Relaxed structures from a DFT study of interstitial Li in HfO2 (P42/nmc)

They can include metastable forms and reference structures, such as a clean host or a free molecule. Learned potentials proposed many of the starting structures, and made any amorphous part.

A periodic cell (Hf20LiO40, charge +1), relaxed in r2SCAN:
61
Lattice="3.5764 7.1528 -5.2019 3.5764 7.1528 5.2019 7.1528 -3.5764 -5.2019" pbc="T T T"
O 9.796 2.701 -8.074
O 8.011 4.479 -7.542
Hf 6.231 4.484 -6.501
Hf 9.811 4.492 -6.526
O 6.231 6.27 -5.561
O 6.248 2.677 -5.481
O 9.844 2.717 -5.477
O 9.803 6.276 -5.455
O 13.473 9.85 -5.481
O 4.466 4.445 -4.962
O 8.077 0.923 -4.939
O 8.027 4.464 -4.946
O 11.606 8.094 -4.945
O 7.957 8.05 -4.836
Hf 7.95 -0.817 -3.882
Hf 4.492 2.67 -3.91
Hf 8.03 2.696 -3.936
Hf 4.386 6.189 -3.924
Hf 8.124 6.204 -3.888
Hf 11.637 6.309 -3.913
Li 6.254 8.043 -3.912
Hf 8.092 9.937 -3.939
Hf 11.599 9.853 -3.882
O 6.238 6.343 -2.992
O 6.255 9.731 -2.992
O 6.202 -0.905 -2.856
O 2.686 2.659 -2.934
O 6.275 2.705 -2.874
O 9.788 2.667 -2.871
O 9.866 6.258 -2.857
O 9.829 9.816 -2.876
O 4.458 4.51 -2.364
O 8.021 11.595 -2.363
O 8.027 0.833 -2.33
O 4.487 0.914 -2.31
O 8.038 4.536 -2.336
O 8.036 8.004 -2.264
O 11.624 8.038 -2.336
O 4.451 8.062 -2.256
Hf 2.67 0.908 -1.391
Hf 6.252 0.898 -1.29
Hf 2.669 4.492 -1.295
Hf 6.229 4.478 -1.331
Hf 9.809 4.5 -1.293
Hf 9.817 8.054 -1.323
Hf 6.251 11.659 -1.316
Hf 6.241 8.062 -1.228
O 2.721 2.698 -0.366
O 6.194 2.702 -0.285
O 6.282 6.242 -0.315
O 9.86 6.269 -0.257
O 6.235 9.879 -0.316
O 4.464 4.529 0.238
O 8.065 4.453 0.258
O 8.018 8.046 0.307
O 4.501 8.076 0.316
O 0.984 0.916 0.371
Hf 8.002 6.239 1.289
Hf 4.417 6.301 1.295
O 6.227 6.279 2.274
O 4.43 8.027 2.9

A periodic cell (Hf20LiO40, charge -1), relaxed in r2SCAN:
61
Lattice="3.5764 7.1528 -5.2019 3.5764 7.1528 5.2019 7.1528 -3.5764 -5.2019" pbc="T T T"
O 10.042 2.91 -7.915
O 8.122 4.51 -7.563
Hf 9.864 4.496 -6.37
O 6.624 2.627 -5.804
O 9.769 2.615 -5.453
O 6.262 6.097 -5.499
O 9.763 6.404 -5.408
O 13.524 9.897 -5.383
O 4.657 4.218 -5.151
O 11.406 8.296 -5.134
O 8.053 0.735 -4.992
O 8.213 4.46 -4.897
O 7.809 8.006 -4.802
O 4.736 7.988 -4.65
Hf 7.984 2.59 -4.098
Hf 4.439 5.94 -4.026
Hf 11.641 6.542 -4.027
Hf 8.173 6.195 -3.884
Hf 8.02 -0.94 -3.753
Hf 4.22 2.67 -3.806
Li 6.297 7.95 -3.774
Hf 11.866 9.842 -3.792
O 6.224 2.396 -3.161
O 9.859 10.045 -3.179
O 6.398 9.609 -2.96
O 6.208 -0.823 -2.85
O 2.462 2.397 -2.79
O 9.632 2.701 -2.806
O 9.969 6.139 -2.789
O 6.148 6.354 -2.848
O 4.517 4.346 -2.452
O 8.137 0.727 -2.368
O 7.91 4.57 -2.379
O 11.576 8.138 -2.427
O 7.898 11.621 -2.433
O 4.363 0.797 -2.332
O 8.162 7.84 -2.268
O 4.515 8.41 -1.996
Hf 6.271 0.938 -1.483
Hf 9.778 11.559 -1.506
Hf 9.674 4.434 -1.367
Hf 2.684 4.482 -1.423
Hf 6.394 8.094 -1.262
Hf 2.635 0.837 -1.229
Hf 6.205 4.626 -1.248
Hf 9.882 7.882 -1.212
Hf 6.237 11.672 -1.17
O 5.85 2.719 -0.619
O 2.814 2.745 -0.373
O 9.83 6.106 -0.177
O 6.34 6.371 -0.228
O 6.148 9.83 -0.222
O 7.949 4.382 0.199
O 4.499 4.666 0.164
O 8.122 8.11 0.26
O 4.247 8.111 0.537
Hf 4.514 2.844 1.077
Hf 8.001 6.226 1.323
Hf 4.311 6.335 1.439
O 6.21 6.12 2.275
O 4.39 7.636 3.18

A periodic cell (Hf20LiO40, atomic moments summing to 0.7 μB), relaxed in r2SCAN:
61
Lattice="3.5764 7.1528 -5.2019 3.5764 7.1528 5.2019 7.1528 -3.5764 -5.2019" pbc="T T T"
O 10.007 2.853 -7.964
O 8.108 4.479 -7.564
Hf 6.23 4.411 -6.655
Hf 9.856 4.504 -6.402
O 6.573 2.615 -5.754
O 9.77 2.653 -5.454
O 6.226 6.125 -5.506
O 9.77 6.376 -5.412
O 13.517 9.835 -5.411
O 4.621 4.236 -5.101
O 11.446 8.252 -5.081
O 8.086 0.762 -4.984
O 8.147 4.471 -4.925
O 7.834 8.004 -4.805
O 4.719 7.998 -4.67
Hf 7.987 2.617 -4.082
Hf 4.464 5.982 -4.038
Hf 11.616 6.485 -4.024
Hf 8.155 6.191 -3.877
Hf 7.983 -0.929 -3.771
Hf 4.286 2.631 -3.802
Li 6.298 7.995 -3.787
Hf 11.811 9.861 -3.796
O 6.236 2.44 -3.108
O 9.857 10.002 -3.127
O 6.175 6.354 -2.876
O 6.372 9.673 -2.948
O 6.188 -0.847 -2.843
O 2.5 2.446 -2.831
O 9.662 2.665 -2.823
O 9.941 6.149 -2.8
O 8.094 0.732 -2.362
O 4.476 4.369 -2.449
O 7.927 4.54 -2.375
O 11.62 8.115 -2.419
O 7.952 11.629 -2.424
O 4.384 0.832 -2.325
O 8.14 7.885 -2.258
O 4.507 8.373 -2.041
Hf 6.258 0.928 -1.433
Hf 2.638 0.846 -1.257
Hf 9.693 4.418 -1.349
Hf 2.684 4.488 -1.329
Hf 6.191 4.602 -1.277
Hf 6.245 11.646 -1.29
Hf 9.889 7.894 -1.244
Hf 6.365 8.096 -1.244
O 5.897 2.722 -0.564
O 2.817 2.721 -0.369
O 9.861 6.122 -0.192
O 6.305 6.345 -0.246
O 6.161 9.859 -0.229
O 7.97 4.396 0.205
O 4.466 4.64 0.174
O 8.109 8.078 0.274
O 4.286 8.103 0.496
Hf 4.521 2.828 1.106
Hf 8 6.222 1.309
Hf 4.351 6.334 1.421
O 6.231 6.151 2.286
O 4.392 7.682 3.137

A periodic cell (Hf20LiO40, atomic moments summing to 0.7 μB), relaxed in r2SCAN:
61
Lattice="3.5764 7.1528 -5.2019 3.5764 7.1528 5.2019 7.1528 -3.5764 -5.2019" pbc="T T T"
O 9.883 2.837 -8.225
O 8.065 4.636 -7.573
Hf 6.284 4.523 -6.567
Hf 9.857 4.487 -6.597
O 10.212 2.697 -5.691
O 6.187 2.768 -5.448
O 9.93 6.211 -5.419
O 6.371 6.251 -5.422
O 8.262 4.34 -5.069
O 4.353 4.75 -5.076
O 8.104 1.032 -4.976
O 11.622 8.065 -4.942
O 8.105 8.045 -4.763
Hf 4.54 3.009 -4.042
Hf 8.064 6.08 -3.999
Hf 11.712 9.9 -4.042
Hf 8.118 -0.787 -3.911
Hf 7.902 2.739 -3.8
Hf 4.679 6.345 -3.778
Hf 11.569 6.364 -3.843
Hf 8.158 9.806 -3.787
O 9.858 2.707 -3.047
O 6.354 -0.88 -2.852
O 2.806 2.728 -2.906
O 6.29 9.948 -2.911
O 6.142 2.541 -2.771
O 9.773 6.38 -2.823
O 6.455 6.55 -2.819
O 9.993 9.933 -2.849
O 8.042 0.945 -2.363
O 8.062 4.469 -2.39
O 4.546 4.606 -2.417
O 11.715 8.055 -2.36
O 8.108 11.661 -2.419
O 4.559 8.119 -2.261
O 4.45 0.645 -2.089
O 8.155 8.418 -2.1
Hf 6.294 11.708 -1.386
Hf 6.277 0.892 -1.251
Hf 2.776 4.449 -1.339
Hf 6.301 4.474 -1.274
Hf 9.843 4.607 -1.292
Hf 9.967 8.136 -1.304
Hf 6.333 8.122 -1.248
Hf 2.68 0.91 -1.138
O 9.593 2.79 -0.48
O 2.646 2.721 -0.263
O 6.203 6.257 -0.331
O 6.38 9.984 -0.319
O 6.342 2.698 -0.248
O 9.834 6.385 -0.22
O 4.53 4.36 0.188
O 8.03 4.588 0.234
O 0.905 0.915 0.334
O 4.757 8.133 0.456
O 7.88 8.125 0.521
Hf 4.458 6.158 1.149
Hf 8.142 6.295 1.388
Li 6.319 8.137 1.504
O 6.201 6.364 2.286
O 4.495 8.279 3.006

A periodic cell (Hf20LiO40, atomic moments summing to 0.7 μB), relaxed in r2SCAN:
61
Lattice="3.5764 7.1528 -5.2019 3.5764 7.1528 5.2019 7.1528 -3.5764 -5.2019" pbc="T T T"
O 9.889 2.683 -8.015
O 8.058 4.433 -7.532
Hf 6.187 4.566 -6.6
Hf 9.795 4.487 -6.49
O 6.107 6.308 -5.617
O 13.568 9.856 -5.478
O 9.841 2.653 -5.409
O 6.211 2.787 -5.407
O 9.949 6.273 -5.379
O 4.473 4.502 -4.974
O 8.054 4.55 -4.959
O 7.978 8.041 -4.884
O 11.964 8.018 -4.666
O 7.727 0.945 -4.649
Hf 4.487 6.311 -3.963
Hf 4.502 2.795 -3.946
Hf 7.956 2.799 -3.9
Hf 11.622 6.23 -3.863
Hf 8.107 6.268 -3.81
Hf 8.072 9.82 -3.818
Hf 11.625 9.784 -3.769
Hf 8.071 -0.824 -3.693
O 6.285 6.585 -3.065
O 6.2 -0.952 -2.812
O 6.222 2.544 -2.769
O 2.726 2.657 -2.792
O 9.691 2.68 -2.816
O 9.892 6.152 -2.818
O 6.312 9.741 -2.784
O 9.83 9.892 -2.787
O 4.631 4.59 -2.452
O 7.962 4.488 -2.372
O 7.934 11.616 -2.366
O 4.23 0.561 -2.277
O 8.183 8.049 -2.272
O 4.447 8.105 -2.184
O 7.992 0.687 -2.063
O 11.648 8.06 -2.116
Hf 6.013 0.838 -1.356
Hf 2.885 4.469 -1.371
Hf 9.829 4.453 -1.291
Hf 6.321 7.978 -1.34
Hf 6.274 4.241 -1.175
Hf 6.203 11.584 -1.159
Hf 9.885 8.075 -1.112
Hf 2.65 1.112 -1.016
O 6.528 6.15 -0.509
O 9.688 6.221 -0.269
O 6.368 9.779 -0.214
O 6.408 2.481 -0.113
O 2.511 2.907 -0.062
O 8.106 4.296 0.248
O 4.569 4.438 0.218
O 0.876 1.019 0.366
O 4.72 7.944 0.434
O 8.008 8.046 0.428
Hf 8.086 6.102 1.226
Hf 4.281 6.138 1.36
Li 6.301 7.89 1.612
O 6.19 5.949 2.039
O 4.551 7.954 2.953

A periodic cell (Hf20LiO40, charge -1), relaxed in r2SCAN:
61
Lattice="3.5764 7.1528 -5.2019 3.5764 7.1528 5.2019 7.1528 -3.5764 -5.2019" pbc="T T T"
O 9.931 2.577 -7.936
O 8.327 4.714 -7.634
Hf 6.555 4.544 -6.573
Hf 9.914 4.21 -6.352
O 10.214 6.183 -5.75
O 13.437 9.995 -5.473
O 10.094 2.43 -5.281
O 6.063 2.955 -5.279
O 6.172 6.257 -5.328
O 7.956 0.815 -4.993
O 8.191 4.575 -4.992
O 8.159 7.845 -4.975
O 11.81 8.15 -4.838
O 4.114 4.539 -4.538
Hf 8.075 2.694 -4.14
Hf 11.602 6.265 -4.026
Hf 4.411 6.466 -4.005
Hf 8.152 9.654 -3.997
Hf 8.269 -0.801 -3.703
Hf 4.522 2.746 -3.671
Hf 7.88 6.195 -3.704
Hf 11.645 9.844 -3.669
O 6.344 -0.488 -3.166
O 9.8 5.877 -3.168
O 6.419 2.556 -2.86
O 9.728 2.834 -2.864
O 2.57 2.655 -2.78
O 6.053 6.212 -2.74
O 6.516 9.904 -2.737
O 9.79 9.97 -2.731
O 11.387 7.831 -2.433
O 8.099 7.943 -2.386
O 4.472 8.179 -2.387
O 4.456 1.044 -2.289
O 8.229 0.876 -2.23
O 7.913 4.513 -2.236
O 4.42 4.13 -1.954
O 8.15 11.989 -1.959
Hf 6.264 0.769 -1.421
Hf 2.434 4.427 -1.372
Hf 9.866 4.616 -1.419
Hf 2.703 0.912 -1.297
Li 8.034 2.702 -1.349
Hf 6.288 8.061 -1.214
Hf 6.158 4.519 -1.08
Hf 9.807 8.328 -1.149
Hf 6.405 11.612 -1.072
O 9.515 6.363 -0.551
O 6.342 2.549 -0.267
O 6.43 6.321 -0.217
O 6.153 9.796 -0.213
O 2.832 2.72 -0.124
O 0.854 1.132 0.226
O 7.969 4.389 0.342
O 4.539 7.908 0.272
O 8.036 8.21 0.277
O 4.903 4.424 0.663
Hf 8.124 6.27 1.169
Hf 4.471 6.222 1.533
O 6.422 6.32 2.419
O 4.532 7.934 2.906

A periodic cell (Hf20LiO40, charge -1), relaxed in r2SCAN:
61
Lattice="3.5764 7.1528 -5.2019 3.5764 7.1528 5.2019 7.1528 -3.5764 -5.2019" pbc="T T T"
O 9.725 2.629 -8.018
O 7.755 4.176 -7.558
Hf 9.517 4.469 -6.566
Hf 9.822 7.773 -6.386
Hf 6.225 4.766 -6.245
O 5.99 2.77 -5.711
O 13.214 9.822 -5.504
O 9.939 2.733 -5.384
O 10.013 6.034 -5.25
O 6.027 6.547 -5.222
O 8.036 1.061 -5.004
O 11.716 7.835 -4.973
O 8.148 8.106 -5.005
O 7.934 4.434 -4.923
O 4.404 4.651 -4.879
Hf 7.947 -0.7 -3.962
Hf 4.485 2.736 -4.036
Hf 8.053 6.285 -3.973
Hf 11.643 9.663 -4.038
Hf 8.159 2.721 -3.755
Hf 7.802 9.751 -3.795
Hf 11.574 6.204 -3.687
Hf 4.495 6.346 -3.639
O 6.277 3.1 -3.153
O 9.756 9.498 -3.235
O 6.273 -1.021 -2.75
O 9.972 2.562 -2.821
O 2.757 2.766 -2.825
O 6.358 6.179 -2.781
O 9.739 6.355 -2.782
O 6.042 9.873 -2.801
O 4.667 1.112 -2.497
O 7.935 0.973 -2.41
O 7.885 8.111 -2.373
O 8.215 4.403 -2.289
O 11.598 8.001 -2.343
O 8.143 11.488 -2.314
O 4.448 4.617 -2.196
O 4.395 7.772 -1.977
Hf 2.94 0.897 -1.378
Hf 6.341 4.391 -1.392
Hf 9.717 8.16 -1.422
Hf 2.626 4.497 -1.329
Hf 6.261 11.618 -1.288
Hf 9.873 4.553 -1.069
Hf 6.196 7.984 -1.131
O 6.582 2.567 -0.581
O 6.485 9.853 -0.326
O 2.627 2.673 -0.187
O 6.3 6.166 -0.19
O 9.797 6.412 -0.18
O 8.017 8.027 0.243
O 4.686 4.327 0.364
O 8.011 4.502 0.406
O 0.491 0.964 0.644
O 4.864 8.042 0.612
Hf 4.466 6.189 1.221
Hf 8.069 6.356 1.372
Li 6.282 4.288 1.561
O 6.212 6.304 2.423
O 4.496 8.263 3.189

A periodic cell (Hf48LiO96, charge +1), relaxed in r2SCAN:
145
Lattice="0 -7.1528 10.4038 7.1528 -10.7293 0 7.1528 10.7293 0" pbc="T T T"
O 4.499 -6.289 0.281
O 8.06 -6.228 0.279
O 4.475 -2.729 0.276
O 8.03 -2.662 0.294
O 11.654 -2.656 0.294
O 8.025 0.892 0.275
O 11.651 0.89 0.274
O 8.024 4.437 0.28
O 4.483 4.516 0.274
O 8.049 8 0.274
O 1.019 0.895 0.38
O 4.368 0.883 0.382
Hf 7.976 -7.974 1.309
Hf 4.475 -4.516 1.296
Hf 8.053 -4.438 1.299
Hf 11.626 -4.429 1.3
Hf 0.826 -0.98 1.293
Hf 4.551 -0.981 1.307
Hf 8.073 -0.883 1.306
Hf 11.608 -0.879 1.312
Li 2.69 0.883 1.307
Hf 8.062 2.664 1.309
Hf 11.603 2.665 1.305
Hf 4.539 2.765 1.287
Hf 8.045 6.212 1.292
O 9.844 -8.166 2.224
O 2.681 -0.806 2.223
O 6.223 -8.038 2.331
O 2.683 -4.453 2.305
O 6.263 -4.483 2.314
O 9.84 -4.505 2.32
O 6.303 -0.921 2.333
O 9.838 -0.906 2.327
O 13.382 -0.906 2.33
O 6.287 2.679 2.327
O 9.835 2.684 2.315
O 6.261 6.25 2.315
O 8.056 -6.326 2.884
O 4.462 -6.245 2.886
O 8.061 -2.715 2.894
O 11.62 -2.708 2.894
O 0.898 -2.638 2.871
O 4.471 -2.639 2.875
O 8.057 0.889 2.881
O 11.616 0.888 2.882
O 4.468 4.407 2.878
O 8.053 4.478 2.884
O 8.038 -9.832 2.954
O 4.483 0.855 2.957
Hf 6.26 -9.842 3.91
Hf 2.681 -6.265 3.905
Hf 6.252 -6.269 3.91
Hf 9.84 -6.238 3.909
Hf 2.684 -2.71 3.893
Hf 6.268 -2.681 3.91
Hf 9.839 -2.685 3.912
Hf 13.414 -2.682 3.911
Hf 6.26 0.886 3.909
Hf 9.835 0.888 3.918
Hf 6.264 4.459 3.91
Hf 2.685 0.888 3.984
O 6.27 -11.624 4.928
O 6.269 -8.057 4.931
O 9.841 -8.025 4.907
O 2.681 -4.475 4.899
O 6.261 -4.476 4.912
O 9.84 -4.472 4.923
O 13.415 -4.477 4.912
O 2.682 -0.931 4.907
O 6.254 -0.896 4.931
O 9.838 -0.901 4.922
O 6.253 2.67 4.927
O 9.838 2.679 4.903
O 4.472 -9.841 5.486
O 8.087 -9.842 5.529
O 4.484 -6.266 5.485
O 8.046 -6.254 5.488
O 11.633 -6.254 5.485
O 0.886 -2.696 5.477
O 4.481 -2.697 5.477
O 8.044 -2.683 5.488
O 11.634 -2.682 5.489
O 4.437 0.887 5.529
O 8.055 0.888 5.484
O 8.04 4.461 5.485
Hf 8.05 -11.643 6.508
Hf 4.486 -8.055 6.5
Hf 8.047 -8.043 6.506
Hf 11.629 -8.044 6.505
Hf 0.886 -4.478 6.496
Hf 4.487 -4.475 6.497
Hf 8.045 -4.468 6.503
Hf 11.631 -4.467 6.502
Hf 4.476 -0.916 6.507
Hf 8.052 -0.896 6.507
Hf 11.628 -0.895 6.507
Hf 8.042 2.671 6.499
O 6.262 -11.631 7.526
O 9.839 -11.624 7.516
O 6.268 -8.054 7.53
O 2.687 -8.015 7.48
O 9.838 -8.039 7.519
O 2.686 -4.51 7.474
O 6.267 -4.469 7.522
O 9.838 -4.485 7.516
O 13.41 -4.471 7.523
O 6.263 -0.9 7.527
O 9.84 -0.908 7.516
O 6.258 2.676 7.526
O 8.058 -13.422 8.078
O 4.468 -9.834 8.079
O 8.047 -9.837 8.111
O 0.876 -6.259 8.096
O 4.498 -6.264 8.096
O 8.045 -6.265 8.089
O 11.631 -6.265 8.086
O 4.468 -2.69 8.075
O 8.05 -2.69 8.09
O 11.63 -2.693 8.092
O 4.478 0.894 8.111
O 8.059 0.895 8.076
Hf 2.686 -6.263 9.028
Hf 6.273 -13.415 9.097
Hf 2.686 -9.852 9.107
Hf 6.252 -9.844 9.101
Hf 9.838 -9.828 9.094
Hf 6.274 -6.267 9.098
Hf 9.838 -6.264 9.09
Hf 13.402 -6.263 9.093
Hf 2.687 -2.67 9.107
Hf 6.253 -2.681 9.096
Hf 9.839 -2.697 9.09
Hf 6.275 0.889 9.098
O 2.717 -4.459 10.049
O 6.333 -15.216 10.131
O 6.267 -11.631 10.114
O 9.841 -11.597 10.124
O 2.676 -8.066 10.051
O 6.198 -8.042 10.137
O 9.836 -8.04 10.129
O 13.491 -8.036 10.131
O 6.19 -4.486 10.127
O 9.843 -4.485 10.121
O 6.268 -0.896 10.112
O 9.838 -0.929 10.117

A periodic cell (Hf48LiO96, charge -1), relaxed in r2SCAN:
145
Lattice="0 -7.1528 10.4038 7.1528 -10.7293 0 7.1528 10.7293 0" pbc="T T T"
O 11.375 -2.518 0.123
O 8.311 7.887 0.111
O 11.6 0.803 0.213
O 8.019 4.519 0.242
O 4.616 -6.379 0.284
O 8.05 -6.259 0.269
O 4.562 -2.721 0.285
O 7.89 -2.659 0.318
O 7.945 0.992 0.254
O 4.42 4.622 0.283
O 1.131 0.839 0.432
O 4.33 0.913 0.39
Hf 4.449 -4.563 1.229
Hf 11.723 -4.217 1.21
Hf 0.827 -1.152 1.186
Hf 8.13 -0.829 1.243
Hf 4.526 2.846 1.241
Hf 7.987 -8.041 1.316
Hf 8.093 -4.446 1.277
Hf 4.543 -0.963 1.288
Hf 11.622 2.567 1.25
Hf 8.07 2.756 1.291
Hf 7.872 6.305 1.336
Hf 11.859 -0.951 1.367
Li 2.709 0.853 1.394
O 9.876 -8.137 2.179
O 2.633 -4.483 2.205
O 2.618 -0.864 2.237
O 9.917 -0.924 2.196
O 6.201 -7.975 2.31
O 6.274 -4.457 2.277
O 9.932 -4.471 2.288
O 6.323 -0.937 2.293
O 6.29 2.559 2.263
O 9.864 2.688 2.275
O 13.574 -0.646 2.426
O 6.171 6.028 2.409
O 8.08 -6.268 2.85
O 0.894 -2.729 2.827
O 11.684 -2.62 2.848
O 8.104 0.835 2.843
O 11.653 0.914 2.846
O 4.456 -6.157 2.88
O 8.102 -2.73 2.877
O 4.466 -2.636 2.861
O 4.477 4.214 2.939
O 8.035 4.388 2.881
O 8.09 -9.517 3.036
O 4.46 0.749 2.952
Hf 2.675 -6.241 3.849
Hf 6.258 -6.216 3.848
Hf 6.291 -2.675 3.827
Hf 6.285 0.868 3.829
Hf 6.304 -9.791 3.913
Hf 9.859 -6.228 3.851
Hf 2.7 -2.668 3.862
Hf 9.869 -2.673 3.866
Hf 13.449 -2.654 3.91
Hf 9.87 0.911 3.862
Hf 6.242 4.463 3.946
Hf 2.709 0.919 4.001
O 2.631 -4.459 4.846
O 9.909 -0.878 4.831
O 6.273 -11.596 4.933
O 6.283 -7.976 4.927
O 9.899 -7.991 4.896
O 9.928 -4.467 4.881
O 6.298 -4.44 4.881
O 13.451 -4.437 4.911
O 2.656 -0.91 4.902
O 6.277 -0.909 4.896
O 6.257 2.609 4.904
O 9.855 2.702 4.86
O 8.09 -6.227 5.449
O 0.883 -2.67 5.446
O 8.121 -2.672 5.447
O 8.089 0.879 5.436
O 4.507 -9.797 5.453
O 8.054 -9.823 5.534
O 4.474 -6.23 5.462
O 11.725 -6.24 5.488
O 4.428 -2.695 5.454
O 11.655 -2.667 5.451
O 4.414 0.871 5.505
O 8.001 4.447 5.494
Hf 8.011 -11.623 6.513
Hf 4.485 -8.01 6.478
Hf 8 -8.005 6.476
Hf 11.607 -8.046 6.456
Hf 0.871 -4.457 6.458
Hf 4.434 -4.458 6.482
Hf 8.013 -4.45 6.463
Hf 11.606 -4.435 6.473
Hf 4.439 -0.908 6.492
Hf 8.014 -0.884 6.459
Hf 11.643 -0.849 6.458
Hf 8.024 2.653 6.488
O 2.691 -8.147 7.437
O 2.657 -4.641 7.421
O 9.829 -0.946 7.426
O 6.239 -11.829 7.485
O 9.812 -11.646 7.502
O 9.809 -8.147 7.451
O 6.258 -8.042 7.517
O 13.403 -4.587 7.498
O 6.233 -4.473 7.476
O 9.806 -4.511 7.472
O 6.239 -1.013 7.482
O 6.223 2.663 7.513
O 4.532 -9.925 8.033
O 8.013 -6.256 8.038
O 11.549 -6.324 8.041
O 8.003 0.841 8.022
O 8.064 -13.523 8.058
O 7.964 -9.932 8.087
O 0.879 -6.387 8.127
O 4.475 -6.308 8.088
O 11.62 -2.836 8.074
O 4.408 -2.737 8.062
O 8.033 -2.729 8.057
O 4.49 0.819 8.057
Hf 2.703 -9.879 9.014
Hf 9.808 -9.79 9.015
Hf 13.344 -6.269 8.992
Hf 6.223 -2.658 9.035
Hf 9.829 -2.707 9.034
Hf 6.262 -13.447 9.099
Hf 2.675 -6.256 9.075
Hf 6.251 -6.232 9.089
Hf 9.783 -6.233 9.066
Hf 2.648 -2.613 9.14
Hf 6.248 0.923 9.133
Hf 6.243 -9.824 9.177
O 2.777 -8.109 10.013
O 9.487 -8.003 9.957
O 2.73 -4.431 10.009
O 10.139 -0.977 9.971
O 6.37 -15.315 10.111
O 6.261 -11.673 10.065
O 9.709 -11.551 10.093
O 6.159 -7.986 10.109
O 13.536 -8.001 10.118
O 9.834 -4.471 10.104
O 6.117 -4.42 10.068
O 6.203 -0.882 10.096

A periodic cell (Hf20LiO40, charge -1), relaxed in r2SCAN:
61
Lattice="3.5764 7.1528 -5.2019 3.5764 7.1528 5.2019 7.1528 -3.5764 -5.2019" pbc="T T T"
O 9.7 2.736 -8.022
O 7.884 4.55 -7.589
Hf 9.738 4.52 -6.678
Hf 6.211 4.37 -6.337
O 9.586 6.316 -5.763
O 6.498 6.261 -5.605
O 6.179 2.517 -5.429
O 9.92 2.849 -5.428
O 13.629 9.629 -5.29
O 8.105 1.034 -4.992
O 7.993 4.331 -4.993
O 11.519 7.995 -5.034
O 7.902 8.192 -4.872
O 4.87 4.445 -4.615
Hf 7.959 -0.824 -4.14
Hf 8.138 6.187 -4.139
Hf 11.625 9.832 -4.064
Hf 4.535 2.532 -4.014
Li 6.261 8.047 -3.902
Hf 11.773 6.32 -3.8
Hf 8.049 2.683 -3.747
Hf 4.405 6.169 -3.677
Hf 8.118 9.923 -3.677
O 6.238 -1.294 -3.197
O 9.86 6.655 -3.196
O 2.845 2.569 -2.88
O 6.407 6.402 -2.94
O 6.113 9.69 -2.943
O 9.886 2.577 -2.78
O 6.211 2.788 -2.781
O 9.975 9.779 -2.822
O 7.845 0.679 -2.524
O 8.254 4.684 -2.523
O 4.583 0.787 -2.373
O 11.789 7.966 -2.387
O 4.477 7.806 -2.207
O 8.045 8.287 -2.209
O 7.991 11.373 -2.052
O 4.531 4.723 -2.05
Hf 9.934 7.996 -1.475
Hf 2.685 0.895 -1.396
Hf 6.516 4.458 -1.402
Hf 6.005 11.636 -1.4
Hf 6.273 1.149 -1.211
Hf 9.824 4.214 -1.21
Hf 6.262 8.046 -1.212
Hf 2.733 4.572 -1.136
O 10.09 6.199 -0.562
O 2.444 2.681 -0.405
O 6.16 6.147 -0.238
O 6.368 9.945 -0.241
O 6.046 2.886 -0.089
O 8.156 4.517 0.171
O 1.042 0.748 0.331
O 7.944 7.883 0.265
O 4.586 8.208 0.269
O 4.076 4.494 0.585
Hf 4.409 6.407 1.19
Hf 7.901 6.195 1.4
O 6.1 6.368 2.323
O 4.363 8.15 2.831
